Relaxed structures: HfTiN2

Films of HfTiN2 with (110) faces were cut to different thicknesses. Each has the bulk's composition, and bare surfaces. Indices refer to the conventional cell of the ordered crystal (P4/mmm). On the cubic axes of the simpler crystal in which Ti and Hf aren't told apart, (110) is of the type {100}. The in-plane lattice was held at the bulk's, and all atoms relaxed.

The (110) surface of HfTiN2 (P4/mmm), 10.9 Å film, relaxed in PBEsol (VASP):
20
Lattice="4.361 0 0 0 4.3781 0 0 0 21.7562" pbc="T T F"
N 2.181 0 6.453
N 0 2.189 6.47
Hf 2.181 2.189 6.565
Ti 0 0 6.695
N 0 0 8.73
Hf 2.181 0 8.708
Ti 0 2.189 8.699
N 2.181 2.189 8.659
Ti 0 0 10.878
N 2.181 0 10.878
N 0 2.189 10.878
Hf 2.181 2.189 10.878
N 0 0 13.026
Hf 2.181 0 13.048
Ti 0 2.189 13.057
N 2.181 2.189 13.097
Ti 0 0 15.061
Hf 2.181 2.189 15.191
N 2.181 0 15.303
N 0 2.189 15.286
